Computed properties of HfPdAgZn (F-43m)

HfPdAgZn was modelled from HfPdAgIn (F-43m) by replacing In by Zn.

Method
The geometry is from r2SCAN (our DFT code, 500 eV cutoff) under symmetry constraints. Values from the hybrid HSE06 (our DFT code) follow a separate relaxation.

Computing times, on virtual CPUs of a shared AMD EPYC server
Method | k-points | One run
r2SCAN (our DFT code) | 9×9×9 | 24 s on 1 CPU
rMS-RPBEl (VASP) | 9×9×9 | not given
r2SCAN+rVV10 (VASP) | 9×9×9 | not given
HSE06 (our DFT code) | 7×7×7 | 60 s on 2 CPUs
One run is the wall time to compute the 4-atom cell from scratch, at fixed geometry with those k-points, plus any analysis of its bands, orbitals and charges, which differs between methods.

A machine-learned potential finds that this structure, once disturbed, distorts and gains at least 30 meV per atom. The plasma energy is the unscreened one, from the bands' slopes on the Fermi surface, which was sampled on a fine grid of its own, and not on the k-mesh. It is not the plasmon's energy, which is shifted by transitions between bands. Among metals that have been measured, Drude fits to optical data mostly come within 10% of such values for simple and noble metals. They are up to about 40% lower for transition metals and their compounds, and lower still for strongly correlated ones. Spin-orbit coupling can matter with Hf: in tests on metals with 5d elements, it lowered the plasma energy by 5% typically and 17% at most. The product ρλ of resistivity and mean free path follows from the Fermi surface alone, which was sampled on a fine grid of its own, and not on the k-mesh. It assumes one mean free path λ for all electrons, and gives neither ρ nor λ by itself. The smaller it is, the less resistivity a thin film's or wire's surfaces add. As a guide to real films it is rough: among metals that have been measured, fits to resistivity against thickness match it for some, and are larger for most, at times tenfold. Spin-orbit coupling can matter with Hf: in tests on W and Pt, it raised ρλ by 10 to 25%. HSE06 tends to make a metal's bands too wide and its moments too large, so a GGA is often nearer to measurement.

Properties
Property | r2SCAN | HSE06
Formation energy (eV/atom) | −0.324 | −0.376
Volume per atom (Å³) | 16.65 | 16.90
Drude plasma energy (mean over directions), in eV | 4.93 | n/a
Resistivity times mean free path, ρλ (mean over directions), in 10⁻¹⁶ Ω m² | 11.2 | n/a

It has no band gap in r2SCAN, and the states at the Fermi level are mainly Hf d. It has none in HSE06 either.

Stability
At 0 K, PBEsol in our DFT code finds no imaginary vibration at the zone centre.

Structure
{"space_group": "F-43m (No. 216)", "abc_angstrom": [6.435, 6.435, 6.435], "angles": [90, 90, 90], "sites": [["Pd", "4c", 0.25, 0.25, 0.25], ["Ag", "4d", 0.25, 0.25, 0.75], ["Zn", "4b", 0, 0, 0.5], ["Hf", "4a", 0, 0, 0]]}